Relaxed structures: MgHfZn2

In MgHfZn2, one Zn atom in 16 was replaced by Ga, In or Au. All runs used one cell of 32 atoms, in which the atoms and the lattice relaxed.

MgHfZn2 (Fm-3m), relaxed in PBEsol:
{"group": "Fm-3m", "cell": {"a": 6.463}, "sites": [["Hf", "4b", 0, 0, 0.5], ["Mg", "4a", 0, 0, 0], ["Zn", "8c", 0.25, 0.25, 0.25]]}

MgHfZn2 (Fm-3m), relaxed in r2SCAN+SOC:
{"group": "Fm-3m", "cell": {"a": 6.493}, "sites": [["Hf", "4b", 0, 0, 0.5], ["Mg", "4a", 0, 0, 0], ["Zn", "8c", 0.25, 0.25, 0.25]]}

MgHfZn2 (Fm-3m), relaxed in HSE06:
{"group": "Fm-3m", "cell": {"a": 6.551}, "sites": [["Hf", "4b", 0, 0, 0.5], ["Mg", "4a", 0, 0, 0], ["Zn", "8c", 0.25, 0.25, 0.25]]}

MgHfZn2 (Fm-3m), relaxed in HISS:
{"group": "Fm-3m", "cell": {"a": 6.533}, "sites": [["Hf", "4b", 0, 0, 0.5], ["Mg", "4a", 0, 0, 0], ["Zn", "8c", 0.25, 0.25, 0.25]]}

Ga substituting for Zn in MgHfZn2 (Fm-3m), 1 in 16, relaxed in r2SCAN:
{"group": "F-43m", "cell": {"a": 13.004}, "sites": [["Ga", "4a", 0, 0, 0], ["Hf", "16e", 0.1253, 0.1253, 0.3747], ["Hf", "16e", 0.1253, 0.1253, 0.8747], ["Mg", "16e", 0.125, 0.125, 0.625], ["Mg", "16e", 0.1258, 0.1258, 0.1258], ["Zn", "4b", 0, 0, 0.5], ["Zn", "4c", 0.25, 0.25, 0.25], ["Zn", "4d", 0.25, 0.25, 0.75], ["Zn", "24f", 0, 0, 0.2514], ["Zn", "24g", 0.0001, 0.25, 0.75]]}

Ga substituting for Zn in MgHfZn2 (Fm-3m), 1 in 16, relaxed in PBEsol:
{"group": "F-43m", "cell": {"a": 12.939}, "sites": [["Ga", "4a", 0, 0, 0], ["Hf", "16e", 0.1252, 0.1252, 0.3748], ["Hf", "16e", 0.1253, 0.1253, 0.8747], ["Mg", "16e", 0.125, 0.125, 0.625], ["Mg", "16e", 0.1259, 0.1259, 0.1259], ["Zn", "4b", 0, 0, 0.5], ["Zn", "4c", 0.25, 0.25, 0.25], ["Zn", "4d", 0.25, 0.25, 0.75], ["Zn", "24f", 0, 0, 0.2512], ["Zn", "24g", 0.0001, 0.25, 0.75]]}

Ga substituting for Zn in MgHfZn2 (Fm-3m), 1 in 16, relaxed in r2SCAN+SOC:
{"group": "F-43m", "cell": {"a": 12.999}, "sites": [["Ga", "4a", 0, 0, 0], ["Hf", "16e", 0.1253, 0.1253, 0.3747], ["Hf", "16e", 0.1254, 0.1254, 0.8746], ["Mg", "16e", 0.125, 0.125, 0.625], ["Mg", "16e", 0.1258, 0.1258, 0.1258], ["Zn", "4b", 0, 0, 0.5], ["Zn", "4c", 0.25, 0.25, 0.25], ["Zn", "4d", 0.25, 0.25, 0.75], ["Zn", "24f", 0, 0, 0.2514], ["Zn", "24g", 0.0001, 0.25, 0.75]]}

Ga substituting for Zn in MgHfZn2 (Fm-3m), 1 in 16, relaxed in HSE06:
{"group": "F-43m", "cell": {"a": 13.111}, "sites": [["Ga", "4a", 0, 0, 0], ["Hf", "16e", 0.1251, 0.1251, 0.8749], ["Hf", "16e", 0.1254, 0.1254, 0.3746], ["Mg", "16e", 0.125, 0.125, 0.625], ["Mg", "16e", 0.1258, 0.1258, 0.1258], ["Zn", "4b", 0, 0, 0.5], ["Zn", "4c", 0.25, 0.25, 0.25], ["Zn", "4d", 0.25, 0.25, 0.75], ["Zn", "24f", 0, 0, 0.2516], ["Zn", "24g", 0.0003, 0.25, 0.75]]}

In substituting for Zn in MgHfZn2 (Fm-3m), 1 in 16, relaxed in r2SCAN:
{"group": "F-43m", "cell": {"a": 13.066}, "sites": [["Hf", "16e", 0.1242, 0.1242, 0.3758], ["Hf", "16e", 0.1302, 0.1302, 0.8698], ["In", "4a", 0, 0, 0], ["Mg", "16e", 0.124, 0.124, 0.624], ["Mg", "16e", 0.1279, 0.1279, 0.1279], ["Zn", "4b", 0, 0, 0.5], ["Zn", "4c", 0.25, 0.25, 0.25], ["Zn", "4d", 0.25, 0.25, 0.75], ["Zn", "24f", 0, 0, 0.2487], ["Zn", "24g", 0.0021, 0.25, 0.25]]}

In substituting for Zn in MgHfZn2 (Fm-3m), 1 in 16, relaxed in PBEsol:
{"group": "F-43m", "cell": {"a": 12.998}, "sites": [["Hf", "16e", 0.1243, 0.1243, 0.3757], ["Hf", "16e", 0.1299, 0.1299, 0.8701], ["In", "4a", 0, 0, 0], ["Mg", "16e", 0.124, 0.124, 0.624], ["Mg", "16e", 0.128, 0.128, 0.128], ["Zn", "4b", 0, 0, 0.5], ["Zn", "4c", 0.25, 0.25, 0.25], ["Zn", "4d", 0.25, 0.25, 0.75], ["Zn", "24f", 0, 0, 0.2489], ["Zn", "24g", 0.0018, 0.25, 0.25]]}

In substituting for Zn in MgHfZn2 (Fm-3m), 1 in 16, relaxed in r2SCAN+SOC:
{"group": "F-43m", "cell": {"a": 13.06}, "sites": [["Hf", "16e", 0.1241, 0.1241, 0.3759], ["Hf", "16e", 0.1303, 0.1303, 0.8697], ["In", "4a", 0, 0, 0], ["Mg", "16e", 0.1239, 0.1239, 0.6239], ["Mg", "16e", 0.1279, 0.1279, 0.1279], ["Zn", "4b", 0, 0, 0.5], ["Zn", "4c", 0.25, 0.25, 0.25], ["Zn", "4d", 0.25, 0.25, 0.75], ["Zn", "24f", 0, 0, 0.2487], ["Zn", "24g", 0.0022, 0.25, 0.25]]}

In substituting for Zn in MgHfZn2 (Fm-3m), 1 in 16, relaxed in HSE06:
{"group": "F-43m", "cell": {"a": 13.171}, "sites": [["Hf", "16e", 0.1243, 0.1243, 0.3757], ["Hf", "16e", 0.1301, 0.1301, 0.8699], ["In", "4a", 0, 0, 0], ["Mg", "16e", 0.124, 0.124, 0.624], ["Mg", "16e", 0.1278, 0.1278, 0.1278], ["Zn", "4b", 0, 0, 0.5], ["Zn", "4c", 0.25, 0.25, 0.25], ["Zn", "4d", 0.25, 0.25, 0.75], ["Zn", "24f", 0, 0, 0.249], ["Zn", "24g", 0.002, 0.25, 0.25]]}

Au substituting for Zn in MgHfZn2 (Fm-3m), 1 in 16, relaxed in r2SCAN:
{"group": "F-43m", "cell": {"a": 13.011}, "sites": [["Au", "4a", 0, 0, 0], ["Hf", "16e", 0.1253, 0.1253, 0.3747], ["Hf", "16e", 0.1261, 0.1261, 0.8739], ["Mg", "16e", 0.1247, 0.1247, 0.6247], ["Mg", "16e", 0.1251, 0.1251, 0.1251], ["Zn", "4b", 0, 0, 0.5], ["Zn", "4c", 0.25, 0.25, 0.25], ["Zn", "4d", 0.25, 0.25, 0.75], ["Zn", "24f", 0, 0, 0.2515], ["Zn", "24g", 0.0001, 0.25, 0.25]]}

Au substituting for Zn in MgHfZn2 (Fm-3m), 1 in 16, relaxed in PBEsol:
{"group": "F-43m", "cell": {"a": 12.946}, "sites": [["Au", "4a", 0, 0, 0], ["Hf", "16e", 0.1252, 0.1252, 0.3748], ["Hf", "16e", 0.1262, 0.1262, 0.8738], ["Mg", "16e", 0.1247, 0.1247, 0.6247], ["Mg", "16e", 0.1252, 0.1252, 0.1252], ["Zn", "4b", 0, 0, 0.5], ["Zn", "4c", 0.25, 0.25, 0.25], ["Zn", "4d", 0.25, 0.25, 0.75], ["Zn", "24f", 0, 0, 0.2512], ["Zn", "24g", 0.0002, 0.25, 0.25]]}

Au substituting for Zn in MgHfZn2 (Fm-3m), 1 in 16, relaxed in r2SCAN+SOC:
{"group": "F-43m", "cell": {"a": 13.005}, "sites": [["Au", "4a", 0, 0, 0], ["Hf", "16e", 0.1255, 0.1255, 0.3745], ["Hf", "16e", 0.1259, 0.1259, 0.8741], ["Mg", "16e", 0.1247, 0.1247, 0.6247], ["Mg", "16e", 0.125, 0.125, 0.125], ["Zn", "4b", 0, 0, 0.5], ["Zn", "4c", 0.25, 0.25, 0.25], ["Zn", "4d", 0.25, 0.25, 0.75], ["Zn", "24f", 0, 0, 0.2518], ["Zn", "24g", 0, 0.25, 0.25]]}

Au substituting for Zn in MgHfZn2 (Fm-3m), 1 in 16, relaxed in HSE06:
{"group": "F-43m", "cell": {"a": 13.114}, "sites": [["Au", "4a", 0, 0, 0], ["Hf", "16e", 0.1255, 0.1255, 0.3745], ["Hf", "16e", 0.1257, 0.1257, 0.8743], ["Mg", "16e", 0.1248, 0.1248, 0.6248], ["Mg", "16e", 0.1248, 0.1248, 0.1248], ["Zn", "4b", 0, 0, 0.5], ["Zn", "4c", 0.25, 0.25, 0.25], ["Zn", "4d", 0.25, 0.25, 0.75], ["Zn", "24f", 0, 0, 0.2517], ["Zn", "24g", 0, 0.25, 0.75]]}

Au substituting for Zn in MgHfZn2 (Fm-3m), 1 in 16, relaxed in HISS:
{"group": "F-43m", "cell": {"a": 13.08}, "sites": [["Au", "4a", 0, 0, 0], ["Hf", "16e", 0.1255, 0.1255, 0.3745], ["Hf", "16e", 0.1258, 0.1258, 0.8742], ["Mg", "16e", 0.1247, 0.1247, 0.6247], ["Mg", "16e", 0.1248, 0.1248, 0.1248], ["Zn", "4b", 0, 0, 0.5], ["Zn", "4c", 0.25, 0.25, 0.25], ["Zn", "4d", 0.25, 0.25, 0.75], ["Zn", "24f", 0, 0, 0.2516], ["Zn", "24g", 0, 0.25, 0.75]]}
